Magnetic moments of PrMnAl2Sn2 (Cmcm)

The starting structure is that of SmNiAl4 (Cmcm), with Sm replaced by Pr, Ni replaced by Mn, and the Al on one of its sites replaced by Sn.

VASP relaxed the atoms and the lattice in PBE, with PBE PAW potentials (Al, Mn_pv, Sn_d, Pr_3), a 520 eV cutoff, Gaussian smearing of 0.1 eV and 6×4×2 k-points along the computed cell's own vectors. The spins are collinear and spin–orbit coupling is left out, so no moment has an orbital part. An atom's moment is the part within a sphere round it, so the atoms' moments needn't add up to the cell's. In a test, such moments on V to Ni lay typically 0.2 to 0.4 μB from measured ordered moments. In a test, a search of spin orders like the one below ended with antiparallel spins for three in four known antiferromagnets, and with parallel ones for seven in eight ferromagnets.

Computing times, on virtual CPUs of a shared Intel Xeon server
Method | k-points | Work | Runs | Total CPU time
PBE (VASP) | 6×4×2 | 1 cell of 24 atoms, relaxed | 10 | 11 h
A total includes any relaxation, mostly from another method's geometry, and further runs for band edges, spin states, other properties or references, whose cells and meshes can differ.

The 4f electrons of Pr are frozen in the core, as in Pr³⁺, so no computed moment includes theirs. By Hund's rules the free ion has 3.2 μB, from spin and orbit together, and a crystal's field can lower that. The PBE formation energy is against the pure elements, each relaxed by the same method, and has no fitted corrections. In a test on known compounds, such values lay typically 0.05 eV per atom from measured enthalpies, and over 0.18 in one case of ten. It doesn't show whether the crystal is stable against other compounds.

Net spin moment of the 24-atom cell, without the 4f electrons of Pr: PBE gives 0.00 μB
Formation energy: PBE gives −0.186 eV/atom
Volume: PBE gives 22.02 Å³ per atom

In PBE the state given has antiparallel spins that cancel, and no gap or one of under 0.1 eV. Its spins started with sizes of 4 μB on Mn. The cell was doubled to hold this order. The crystal was first relaxed from a start with parallel spins, and two other patterns of signs were then tried at that geometry. The lower lay 8 meV per atom of Mn below the first state, so it was relaxed in its turn and is the one given. The first had parallel spins, with a net moment of 10.39 μB for this cell. So small a difference leaves the true order open. The relaxation kept the symmetry of the atoms and their starting spins. Any distortions of under 0.02 Å were then averaged out.

The crystal is orthorhombic (Cmcm). Its 24-atom cell in POSCAR format:
PrMnAl2Sn2
1.0
4.4431 0 0
0 0 6.7436
0 -17.6378 0
Al Mn Sn Pr
8 4 8 4
Direct
0 0.5 0
0 0 0
0 0.25 0.428
0.5 0.75 0.072
0.5 0.5 0.5
0.5 0 0.5
0.5 0.25 0.928
0 0.75 0.572
0 0.25 0.2868
0.5 0.75 0.2132
0.5 0.25 0.7868
0 0.75 0.7132
0 0.9676 0.1754
0.5 0.0324 0.3246
0.5 0.4676 0.3246
0 0.5324 0.1754
0.5 0.9676 0.6754
0 0.0324 0.8246
0 0.4676 0.8246
0.5 0.5324 0.6754
0.5 0.25 0.0993
0 0.75 0.4007
0 0.25 0.5993
0.5 0.75 0.9007

Spin moments in μB, without the 4f electrons of Pr, in the same order of atoms:
PBE: 0.00 0.00 −0.02 −0.02 0.00 0.00 0.02 0.02 2.75 2.75 −2.75 −2.75 −0.06 −0.06 −0.06 −0.06 0.06 0.06 0.06 0.06 0.00 0.00 0.00 0.00